Relaxed structures: La6Cu3Zn11InGa9

A second In atom was put on Zn sites at different distances from the first, in In-doped La2CuZn4Ga3. All runs used one cell of 30 atoms, in which the atoms and the lattice relaxed.

La6Cu3Zn11InGa9 (P2), relaxed in r2SCAN:
{"group": "P2", "cell": {"a": 6.092, "b": 10.538, "c": 9.595, "beta": 108.43}, "sites": [["Cu", "1c", 0.5, 0.0019, 0], ["Cu", "2e", 0.1844, 0.9943, 0.3093], ["Ga", "1a", 0, 0.0013, 0], ["Ga", "1b", 0, 0.3629, 0.5], ["Ga", "1d", 0.5, 0.6384, 0.5], ["Ga", "2e", 0.1653, 0.635, 0.8305], ["Ga", "2e", 0.3339, 0.3712, 0.168], ["Ga", "2e", 0.3786, 0.9936, 0.694], ["In", "1b", 0, 0.1021, 0.5], ["La", "1b", 0, 0.7568, 0.5], ["La", "1d", 0.5, 0.2481, 0.5], ["La", "2e", 0.1668, 0.2536, 0.8333], ["La", "2e", 0.3319, 0.7432, 0.1657], ["Zn", "1a", 0, 0.5019, 0], ["Zn", "1c", 0.5, 0.5025, 0], ["Zn", "1d", 0.5, 0.8764, 0.5], ["Zn", "2e", 0.1674, 0.5009, 0.3379], ["Zn", "2e", 0.1681, 0.8725, 0.8368], ["Zn", "2e", 0.3273, 0.1389, 0.1538], ["Zn", "2e", 0.3292, 0.5007, 0.6619]]}

La6Cu3Zn11InGa9 (P2), relaxed in PBEsol:
{"group": "P2", "cell": {"a": 6.03, "b": 10.441, "c": 9.507, "beta": 108.41}, "sites": [["Cu", "1c", 0.5, 0.0014, 0], ["Cu", "2e", 0.1816, 0.9943, 0.3073], ["Ga", "1a", 0, 0.0009, 0], ["Ga", "1b", 0, 0.3605, 0.5], ["Ga", "1d", 0.5, 0.6413, 0.5], ["Ga", "2e", 0.1649, 0.6341, 0.8298], ["Ga", "2e", 0.3345, 0.372, 0.1693], ["Ga", "2e", 0.3789, 0.9936, 0.6963], ["In", "1b", 0, 0.1011, 0.5], ["La", "1b", 0, 0.7585, 0.5], ["La", "1d", 0.5, 0.2459, 0.5], ["La", "2e", 0.1668, 0.2547, 0.8331], ["La", "2e", 0.3318, 0.7425, 0.1655], ["Zn", "1a", 0, 0.5017, 0], ["Zn", "1c", 0.5, 0.5022, 0], ["Zn", "1d", 0.5, 0.8788, 0.5], ["Zn", "2e", 0.1684, 0.5011, 0.3402], ["Zn", "2e", 0.1691, 0.8702, 0.838], ["Zn", "2e", 0.3267, 0.1405, 0.1524], ["Zn", "2e", 0.3281, 0.5009, 0.6597]]}

La6Cu3Zn10In2Ga9 (P2), close pair, relaxed in r2SCAN:
{"group": "P2", "cell": {"a": 6.109, "b": 10.617, "c": 9.636, "beta": 108.36}, "sites": [["Cu", "1c", 0.5, 0.9993, 0], ["Cu", "2e", 0.1479, 0.9996, 0.2977], ["Ga", "1a", 0, 0.0001, 0], ["Ga", "1b", 0, 0.3678, 0.5], ["Ga", "1d", 0.5, 0.6328, 0.5], ["Ga", "2e", 0.1661, 0.6302, 0.832], ["Ga", "2e", 0.3341, 0.3697, 0.168], ["Ga", "2e", 0.3542, 0.0003, 0.7098], ["In", "1b", 0, 0.1103, 0.5], ["In", "1d", 0.5, 0.8904, 0.5], ["La", "1b", 0, 0.7503, 0.5], ["La", "1d", 0.5, 0.2496, 0.5], ["La", "2e", 0.1662, 0.2585, 0.8338], ["La", "2e", 0.3325, 0.7415, 0.1663], ["Zn", "1a", 0, 0.4997, 0], ["Zn", "1c", 0.5, 0.5002, 0], ["Zn", "2e", 0.1681, 0.5004, 0.3356], ["Zn", "2e", 0.1703, 0.862, 0.8453], ["Zn", "2e", 0.325, 0.1376, 0.1551], ["Zn", "2e", 0.3322, 0.4998, 0.6639]]}

La6Cu3Zn10In2Ga9 (P2), close pair, relaxed in PBEsol:
{"group": "P2", "cell": {"a": 6.045, "b": 10.521, "c": 9.548, "beta": 108.34}, "sites": [["Cu", "1c", 0.5, 0.9994, 0], ["Cu", "2e", 0.1475, 0.9996, 0.2964], ["Ga", "1a", 0, 0.0001, 0], ["Ga", "1b", 0, 0.3652, 0.5], ["Ga", "1d", 0.5, 0.6353, 0.5], ["Ga", "2e", 0.1656, 0.6294, 0.8311], ["Ga", "2e", 0.3345, 0.3705, 0.1689], ["Ga", "2e", 0.3553, 0.0003, 0.7116], ["In", "1b", 0, 0.1087, 0.5], ["In", "1d", 0.5, 0.8918, 0.5], ["La", "1b", 0, 0.7517, 0.5], ["La", "1d", 0.5, 0.2483, 0.5], ["La", "2e", 0.1663, 0.2592, 0.8336], ["La", "2e", 0.3327, 0.7409, 0.1664], ["Zn", "1a", 0, 0.4997, 0], ["Zn", "1c", 0.5, 0.5002, 0], ["Zn", "2e", 0.1691, 0.5004, 0.3377], ["Zn", "2e", 0.1708, 0.8602, 0.8463], ["Zn", "2e", 0.3245, 0.1395, 0.1539], ["Zn", "2e", 0.3312, 0.4998, 0.6618]]}

La6Cu3Zn10In2Ga9 (P1), middle pair, relaxed in r2SCAN:
30
Lattice="4.3325 -4.3276 0 8.6531 4.3156 0 -0.0001 0 10.589" pbc="T T T"
Cu 8.686 -0.268 0.035
Cu 4.3 0.256 0.034
Ga 6.789 -2.183 0.06
Ga 6.198 2.172 0.061
Ga 2.166 -2.164 0.191
Cu -0.001 -0.001 0.157
Zn 6.493 -0.006 1.304
Zn 2.177 0.031 1.391
Zn 10.808 -0.042 1.392
La 4.335 -2.168 2.632
La 8.651 2.156 2.632
La 4.327 2.158 2.766
Ga 6.493 -0.006 3.832
Ga 2.155 -0.012 3.878
Ga 10.831 -0.001 3.879
Zn 2.166 -2.164 5.276
Zn 6.458 -2.165 5.258
Zn 0 0 5.281
Zn 4.332 -0.037 5.257
Zn 8.653 0.025 5.257
Zn 6.527 2.152 5.258
Ga 4.326 2.158 6.581
Ga 4.324 -2.172 6.663
Ga 8.662 2.16 6.663
La 6.493 -0.006 7.846
La 2.17 0.003 7.878
La 10.816 -0.015 7.877
Zn 4.327 2.158 9.008
In 4.403 -2.089 9.361
In 8.582 2.077 9.361

La6Cu3Zn10In2Ga9 (P2), far pair, relaxed in r2SCAN:
{"group": "P2", "cell": {"a": 6.118, "b": 10.597, "c": 9.65, "beta": 108.46}, "sites": [["Cu", "1c", 0.5, 0.0021, 0], ["Cu", "2e", 0.1874, 0.9948, 0.3143], ["Ga", "1a", 0, 0.0005, 0], ["Ga", "1b", 0, 0.3635, 0.5], ["Ga", "1d", 0.5, 0.638, 0.5], ["Ga", "2e", 0.1729, 0.6421, 0.8234], ["Ga", "2e", 0.3509, 0.364, 0.1758], ["Ga", "2e", 0.3762, 0.9936, 0.6889], ["In", "1a", 0, 0.501, 0], ["In", "1b", 0, 0.1043, 0.5], ["La", "1b", 0, 0.7582, 0.5], ["La", "1d", 0.5, 0.2475, 0.5], ["La", "2e", 0.1661, 0.247, 0.8325], ["La", "2e", 0.3319, 0.7496, 0.1667], ["Zn", "1c", 0.5, 0.5023, 0], ["Zn", "1d", 0.5, 0.8742, 0.5], ["Zn", "2e", 0.1669, 0.8772, 0.835], ["Zn", "2e", 0.1682, 0.5005, 0.3389], ["Zn", "2e", 0.3271, 0.1341, 0.1546], ["Zn", "2e", 0.328, 0.5014, 0.6607]]}

La6Cu3Zn10In2Ga9 (P2), far pair, relaxed in PBEsol:
{"group": "P2", "cell": {"a": 6.056, "b": 10.505, "c": 9.554, "beta": 108.43}, "sites": [["Cu", "1c", 0.5, 0.0016, 0], ["Cu", "2e", 0.1853, 0.9949, 0.3126], ["Ga", "1a", 0, 0.0003, 0], ["Ga", "1b", 0, 0.361, 0.5], ["Ga", "1d", 0.5, 0.64, 0.5], ["Ga", "2e", 0.1732, 0.642, 0.8228], ["Ga", "2e", 0.3523, 0.3646, 0.1773], ["Ga", "2e", 0.3773, 0.9936, 0.691], ["In", "1a", 0, 0.5006, 0], ["In", "1b", 0, 0.1032, 0.5], ["La", "1b", 0, 0.7595, 0.5], ["La", "1d", 0.5, 0.2457, 0.5], ["La", "2e", 0.1657, 0.2475, 0.8322], ["La", "2e", 0.3313, 0.7489, 0.1664], ["Zn", "1c", 0.5, 0.5022, 0], ["Zn", "1d", 0.5, 0.8756, 0.5], ["Zn", "2e", 0.1677, 0.8757, 0.8359], ["Zn", "2e", 0.1681, 0.5007, 0.3399], ["Zn", "2e", 0.3263, 0.5015, 0.6587], ["Zn", "2e", 0.3263, 0.1357, 0.1532]]}

La2CuZn4Ga3 (P2), relaxed in r2SCAN:
{"group": "P2", "cell": {"a": 6.074, "b": 10.431, "c": 9.565, "beta": 108.42}, "sites": [["Cu", "1c", 0.5, 0.9993, 0], ["Cu", "2e", 0.1665, 0.9993, 0.3333], ["Ga", "1a", 0, 0.0005, 0], ["Ga", "1b", 0, 0.3637, 0.5], ["Ga", "1d", 0.5, 0.6365, 0.5], ["Ga", "2e", 0.1667, 0.6364, 0.8333], ["Ga", "2e", 0.3332, 0.0005, 0.6667], ["Ga", "2e", 0.3333, 0.3637, 0.1667], ["La", "1b", 0, 0.7529, 0.5], ["La", "1d", 0.5, 0.2473, 0.5], ["La", "2e", 0.1667, 0.2473, 0.8333], ["La", "2e", 0.3333, 0.7529, "1/6"], ["Zn", "1a", 0, 0.4999, 0], ["Zn", "1b", 0, 0.1246, 0.5], ["Zn", "1c", 0.5, 0.5002, 0], ["Zn", "1d", 0.5, 0.8753, 0.5], ["Zn", "2e", 0.1667, 0.5002, 0.3333], ["Zn", "2e", 0.1667, 0.8752, 0.8334], ["Zn", "2e", 0.3333, 0.1246, 0.1667], ["Zn", "2e", 0.3333, 0.4999, 0.6667]]}

La2CuZn4Ga3 (P2), relaxed in PBEsol:
{"group": "P2", "cell": {"a": 6.015, "b": 10.336, "c": 9.476, "beta": 108.42}, "sites": [["Cu", "1c", 0.5, 0.9993, 0], ["Cu", "2e", 0.1667, 0.9993, 0.3333], ["Ga", "1a", 0, 0.0004, 0], ["Ga", "1b", 0, 0.3632, 0.5], ["Ga", "1d", 0.5, 0.6369, 0.5], ["Ga", "2e", 0.1667, 0.6369, 0.8333], ["Ga", "2e", 0.3333, 0.3633, 0.1667], ["Ga", "2e", 0.3334, 0.0004, 0.6667], ["La", "1b", 0, 0.7533, 0.5], ["La", "1d", 0.5, 0.2469, 0.5], ["La", "2e", 0.1667, 0.2469, 0.8333], ["La", "2e", 0.3333, 0.7533, 0.1667], ["Zn", "1a", 0, 0.4999, 0], ["Zn", "1b", 0, 0.1251, 0.5], ["Zn", "1c", 0.5, 0.5003, 0], ["Zn", "1d", 0.5, 0.8746, 0.5], ["Zn", "2e", 0.1666, 0.5002, 0.3334], ["Zn", "2e", 0.1667, 0.8746, 0.8333], ["Zn", "2e", 0.3333, 0.4999, 0.6666], ["Zn", "2e", 0.3333, 0.1253, 0.1666]]}
